Relaxed structures: Fe2PdNi9

In Fe2PdNi9, one Ni atom in 36 (site 3 of 4) was replaced by Pt or Au. All runs used one cell of 48 atoms, in which the atoms and the lattice relaxed.

Fe2PdNi9 (P4/mmm), spin-polarized, relaxed in r2SCAN:
{"group": "P4/mmm", "cell": {"a": 3.551, "c": 10.594}, "sites": [["Fe", "2g", 0, 0, 0.335], ["Ni", "1c", 0.5, 0.5, 0], ["Ni", "2e", 0, 0.5, 0.5], ["Ni", "2h", 0.5, 0.5, 0.3369], ["Ni", "4i", 0, 0.5, 0.1751], ["Pd", "1a", 0, 0, 0]]}

Pt substituting for Ni (site 3 of 4) in Fe2PdNi9 (P4/mmm), 1 in 36, spin-polarized, relaxed in PBEsol:
{"group": "I4mm", "cell": {"a": 7.08, "c": 21.128}, "sites": [["Fe", "8c", 0.2449, 0.2449, 0.9174], ["Fe", "8c", 0.2498, 0.2498, 0.0831], ["Ni", "2a", 0, 0, 0.0817], ["Ni", "2a", 0, 0, 0.2494], ["Ni", "2a", 0, 0, 0.5819], ["Ni", "2a", 0, 0, 0.7497], ["Ni", "2a", 0, 0, 0.9188], ["Ni", "4b", 0, 0.5, 0.0823], ["Ni", "4b", 0, 0.5, 0.2491], ["Ni", "4b", 0, 0.5, 0.4187], ["Ni", "8d", 0, 0.249, 0.8373], ["Ni", "8d", 0, 0.2495, 0.1622], ["Ni", "8d", 0, 0.2496, 0.0007], ["Ni", "8d", 0, 0.2497, 0.6622], ["Ni", "8d", 0, 0.2545, 0.5018], ["Ni", "8d", 0, 0.2565, 0.336], ["Pd", "8c", 0.2496, 0.2496, 0.7494], ["Pt", "2a", 0, 0, 0.4183]]}

Pt substituting for Ni (site 3 of 4) in Fe2PdNi9 (P4/mmm), 1 in 36, spin-polarized, relaxed in r2SCAN:
{"group": "I4mm", "cell": {"a": 7.129, "c": 21.258}, "sites": [["Fe", "8c", 0.2449, 0.2449, 0.9174], ["Fe", "8c", 0.2497, 0.2497, 0.0832], ["Ni", "2a", 0, 0, 0.0818], ["Ni", "2a", 0, 0, 0.2492], ["Ni", "2a", 0, 0, 0.5822], ["Ni", "2a", 0, 0, 0.7497], ["Ni", "2a", 0, 0, 0.9185], ["Ni", "4b", 0, 0.5, 0.0825], ["Ni", "4b", 0, 0.5, 0.2492], ["Ni", "4b", 0, 0.5, 0.4187], ["Ni", "8d", 0, 0.2493, 0.1624], ["Ni", "8d", 0, 0.2494, 0.837], ["Ni", "8d", 0, 0.2496, 0.0007], ["Ni", "8d", 0, 0.2497, 0.6624], ["Ni", "8d", 0, 0.2542, 0.5019], ["Ni", "8d", 0, 0.2574, 0.3356], ["Pd", "8c", 0.2496, 0.2496, 0.7494], ["Pt", "2a", 0, 0, 0.4179]]}

Au substituting for Ni (site 3 of 4) in Fe2PdNi9 (P4/mmm), 1 in 36, spin-polarized, relaxed in PBEsol:
{"group": "I4mm", "cell": {"a": 7.094, "c": 21.109}, "sites": [["Au", "2a", 0, 0, 0.4181], ["Fe", "8c", 0.2426, 0.2426, 0.9173], ["Fe", "8c", 0.2496, 0.2496, 0.0832], ["Ni", "2a", 0, 0, 0.0817], ["Ni", "2a", 0, 0, 0.2499], ["Ni", "2a", 0, 0, 0.5815], ["Ni", "2a", 0, 0, 0.7495], ["Ni", "2a", 0, 0, 0.9188], ["Ni", "4b", 0, 0.5, 0.0825], ["Ni", "4b", 0, 0.5, 0.2489], ["Ni", "4b", 0, 0.5, 0.4188], ["Ni", "8d", 0, 0.2484, 0.8372], ["Ni", "8d", 0, 0.2493, 0.0009], ["Ni", "8d", 0, 0.2495, 0.1623], ["Ni", "8d", 0, 0.2495, 0.662], ["Ni", "8d", 0, 0.2564, 0.5024], ["Ni", "8d", 0, 0.2594, 0.3355], ["Pd", "8c", 0.2494, 0.2494, 0.7493]]}

Au substituting for Ni (site 3 of 4) in Fe2PdNi9 (P4/mmm), 1 in 36, spin-polarized, relaxed in r2SCAN:
{"group": "I4mm", "cell": {"a": 7.145, "c": 21.236}, "sites": [["Au", "2a", 0, 0, 0.4176], ["Fe", "8c", 0.2423, 0.2423, 0.9173], ["Fe", "8c", 0.2496, 0.2496, 0.0834], ["Ni", "2a", 0, 0, 0.0819], ["Ni", "2a", 0, 0, 0.2496], ["Ni", "2a", 0, 0, 0.5818], ["Ni", "2a", 0, 0, 0.7495], ["Ni", "2a", 0, 0, 0.9186], ["Ni", "4b", 0, 0.5, 0.0826], ["Ni", "4b", 0, 0.5, 0.2492], ["Ni", "4b", 0, 0.5, 0.4187], ["Ni", "8d", 0, 0.2488, 0.8369], ["Ni", "8d", 0, 0.2493, 0.0009], ["Ni", "8d", 0, 0.2493, 0.1625], ["Ni", "8d", 0, 0.2496, 0.6623], ["Ni", "8d", 0, 0.256, 0.5023], ["Ni", "8d", 0, 0.2604, 0.3351], ["Pd", "8c", 0.2494, 0.2494, 0.7492]]}
